Relaxed structures: CoNi3Ge2Si2

The amount of Ga in CoNi3Ge2Si2 was varied, by putting it in place of one Ge atom (6-fold site) in cells of 32 and 16 atoms. In each cell the atoms and the lattice relaxed.

CoNi3Ge2Si2 (Pm), relaxed in PBEsol:
{"group": "Pm", "cell": {"a": 5.238, "b": 3.299, "c": 5.717, "beta": 90.03}, "sites": [["Co", "1a", 0.0047, 0, 0.8129], ["Ge", "1b", 0.3104, 0.5, 0.9165], ["Ge", "1b", 0.8201, 0.5, 0.5836], ["Ni", "1a", 0.5059, 0, 0.6854], ["Ni", "1b", 0.4925, 0.5, 0.3068], ["Ni", "1b", 0.9917, 0.5, 0.1931], ["Si", "1a", 0.1837, 0, 0.4224], ["Si", "1a", 0.691, 0, 0.0794]]}

Ga substituting for Ge (6-fold site) in CoNi3Ge2Si2 (Pm), 12.5% Ga, relaxed in PBEsol:
32
Lattice="-5.2861 0 -5.768 5.2877 0 -5.7695 5.2869 -6.4735 -0.0007" pbc="T T T"
Ni 2.597 -1.624 -9.78
Ni 2.642 -4.855 -9.745
Si 0.982 -3.249 -9.093
Si 0.98 -0.002 -9.068
Ge -0.985 -1.62 -8.237
Ge 4.302 -1.617 -8.238
Ge 4.37 -4.855 -8.127
Ni 7.976 -6.459 -7.598
Ni 2.666 -6.448 -7.579
Ni 2.666 -3.262 -7.579
Co 0.028 -3.15 -6.85
Co 5.291 -3.137 -6.854
Co 0.004 -0.1 -6.853
Ge 1.588 -4.855 -6.242
Ga 6.886 -4.855 -6.239
Ge 1.682 -1.6 -6.226
Si 3.655 -6.472 -5.33
Si 8.938 -6.456 -5.343
Si -1.635 -3.254 -5.342
Si 3.655 -3.238 -5.33
Ni -0.034 -1.621 -4.66
Ni 5.253 -1.616 -4.66
Ni -0.035 -4.855 -4.632
Ni 5.222 -4.855 -4.631
Ni 2.613 -4.855 -3.996
Ni 2.596 -1.613 -4.011
Si 6.268 -6.461 -3.325
Si 0.979 -3.235 -3.3
Ge 4.356 -4.855 -2.375
Ni 2.688 -3.251 -1.828
Co 0.027 -0.087 -1.082
Ge 1.681 -1.637 -0.458

Ga substituting for Ge (6-fold site) in CoNi3Ge2Si2 (Pm), 25% Ga, relaxed in PBEsol:
16
Lattice="-5.3065 3.2075 0.0004 5.3065 3.2075 -0.0004 0.0004 -3.2075 -5.7947" pbc="T T T"
Si -1.646 -0.029 -5.375
Si 3.661 0.029 -5.376
Ni -0.072 1.604 -4.684
Ni -0.021 -1.604 -4.641
Ni -2.711 1.604 -4.019
Ni 2.657 1.604 -4.003
Si 0.989 0.036 -3.318
Si 0.989 3.171 -3.318
Ge -1.017 1.604 -2.477
Ge 4.407 1.604 -2.391
Ni 2.691 3.155 -1.831
Ni -2.616 3.26 -1.831
Co 0.008 0.105 -1.091
Co 0.008 3.102 -1.091
Ga 1.621 4.811 -0.488
Ge 1.669 1.604 -0.422
